Relaxed structures: FeSn2

In FeSn2, a fraction x of the Fe atoms was replaced by Co. Every composition used one cell of 12 atoms with 4 of these sites, and the atoms and the lattice relaxed.

FeSn2 (I4/mcm), spin-polarized, not the ground state, relaxed in BEEF-vdW (VASP):
{"group": "I4/mcm", "cell": {"a": 6.621, "c": 5.357}, "sites": [["Fe", "4a", 0, 0, 0.25], ["Sn", "8h", 0.1621, 0.3379, 0.5]]}

Fe3CoSn8 (P422), spin-polarized, not the ground state, relaxed in BEEF-vdW (VASP):
{"group": "P422", "cell": {"a": 6.601, "c": 5.377}, "sites": [["Co", "1b", 0, 0, 0.5], ["Fe", "1a", 0, 0, 0], ["Fe", "1c", 0.5, 0.5, 0], ["Fe", "1d", 0.5, 0.5, 0.5], ["Sn", "8p", 0.1628, 0.3377, 0.75]]}

FeCoSn4 (I422), spin-polarized, relaxed in BEEF-vdW (VASP) (doubtful):
{"group": "I422", "cell": {"a": 6.568, "c": 5.4}, "sites": [["Co", "2b", 0, 0, 0.5], ["Fe", "2a", 0, 0, 0], ["Sn", "8j", 0.1635, 0.3365, 0.75]]}

FeCo3Sn8 (P422), relaxed in PBEsol (our DFT code):
{"group": "P422", "cell": {"a": 6.272, "c": 5.411}, "sites": [["Co", "1a", 0, 0, 0], ["Co", "1b", 0, 0, 0.5], ["Co", "1c", 0.5, 0.5, 0], ["Fe", "1d", 0.5, 0.5, 0.5], ["Sn", "8p", 0.1675, 0.3342, 0.7493]]}

FeCo3Sn8 (P422), relaxed in BEEF-vdW (VASP):
{"group": "P422", "cell": {"a": 6.402, "c": 5.516}, "sites": [["Co", "1a", 0, 0, 0], ["Co", "1b", 0, 0, 0.5], ["Co", "1c", 0.5, 0.5, 0], ["Fe", "1d", 0.5, 0.5, 0.5], ["Sn", "8p", 0.1676, 0.3345, 0.7492]]}
